Relaxed structures: NbZr2O6

Biaxial strain was applied to NbZr2O6 in the (001) plane. Positive strain is tensile. Indices refer to the conventional cell of the ordered crystal (Immm). On the cubic axes of the simpler crystal in which Zr and Nb aren't told apart, (001) is of the type {110}. The atoms and the rest of the lattice relaxed, so that the only stress is the imposed one.

NbZr2O6 (Immm), unstable to distortion according to a learned potential, relaxed in PBE (VASP):
{"group": "Immm", "cell": {"a": 3.596, "b": 5.063, "c": 10.801}, "sites": [["Nb", "2a", 0, 0, 0], ["O", "4h", 0, 0.2569, 0.5], ["O", "8l", 0, 0.2474, 0.165], ["Zr", "4i", 0, 0, 0.3339]]}

NbZr2O6 (Immm), unstable to distortion according to a learned potential, relaxed in LAK (VASP):
{"group": "Immm", "cell": {"a": 3.621, "b": 5.102, "c": 10.885}, "sites": [["Nb", "2a", 0, 0, 0], ["O", "4h", 0, 0.2539, 0.5], ["O", "8l", 0, 0.2489, 0.1662], ["Zr", "4i", 0, 0, 0.3334]]}

NbZr2O6 (Immm), -0.8% biaxial strain in the (001) plane, relaxed in PBE (VASP):
{"group": "Immm", "cell": {"a": 3.568, "b": 5.023, "c": 10.886}, "sites": [["Nb", "2a", 0, 0, 0], ["O", "4h", 0, 0.2559, 0.5], ["O", "8l", 0, 0.2461, 0.165], ["Zr", "4i", 0, 0, 0.3341]]}

NbZr2O6 (Immm), -0.8% biaxial strain in the (001) plane, relaxed in LAK (VASP):
{"group": "Immm", "cell": {"a": 3.592, "b": 5.061, "c": 10.971}, "sites": [["Nb", "2a", 0, 0, 0], ["O", "4h", 0, 0.2528, 0.5], ["O", "8l", 0, 0.2477, 0.1662], ["Zr", "4i", 0, 0, 0.3335]]}

NbZr2O6 (Immm), -1.6% biaxial strain in the (001) plane, relaxed in PBE (VASP):
{"group": "Immm", "cell": {"a": 3.539, "b": 4.982, "c": 10.97}, "sites": [["Nb", "2a", 0, 0, 0], ["O", "4h", 0, 0.2547, 0.5], ["O", "8l", 0, 0.2448, 0.165], ["Zr", "4i", 0, 0, 0.3342]]}

NbZr2O6 (Immm), -1.6% biaxial strain in the (001) plane, relaxed in LAK (VASP):
{"group": "Immm", "cell": {"a": 3.563, "b": 5.02, "c": 11.055}, "sites": [["Nb", "2a", 0, 0, 0], ["O", "4h", 0, 0.2516, 0.5], ["O", "8l", 0, 0.2464, 0.1662], ["Zr", "4i", 0, 0, 0.3336]]}

NbZr2O6 (Immm), -2.4% biaxial strain in the (001) plane, relaxed in PBE (VASP):
{"group": "Immm", "cell": {"a": 3.51, "b": 4.942, "c": 11.053}, "sites": [["Nb", "2a", 0, 0, 0], ["O", "4h", 0, 0.2535, 0.5], ["O", "8l", 0, 0.2435, 0.165], ["Zr", "4i", 0, 0, 0.3344]]}

NbZr2O6 (Immm), -2.4% biaxial strain in the (001) plane, relaxed in LAK (VASP):
{"group": "Immm", "cell": {"a": 3.534, "b": 4.979, "c": 11.138}, "sites": [["Nb", "2a", 0, 0, 0], ["O", "4h", 0, 0.2504, 0.5], ["O", "8l", 0, 0.2452, 0.1662], ["Zr", "4i", 0, 0, 0.3337]]}

NbZr2O6 (Immm), -2.4% biaxial strain in the (001) plane, other dimensions held, relaxed in PBE (VASP):
{"group": "Immm", "cell": {"a": 3.51, "b": 4.942, "c": 10.801}, "sites": [["Nb", "2a", 0, 0, 0], ["O", "4h", 0, 0.2551, 0.5], ["O", "8l", 0, 0.245, 0.165], ["Zr", "4i", 0, 0, 0.3342]]}

NbZr2O6 (Immm), -2.4% biaxial strain in the (001) plane, other dimensions held, relaxed in LAK (VASP):
{"group": "Immm", "cell": {"a": 3.534, "b": 4.979, "c": 10.886}, "sites": [["Nb", "2a", 0, 0, 0], ["O", "4h", 0, 0.2518, 0.5], ["O", "8l", 0, 0.2467, 0.1662], ["Zr", "4i", 0, 0, 0.3336]]}
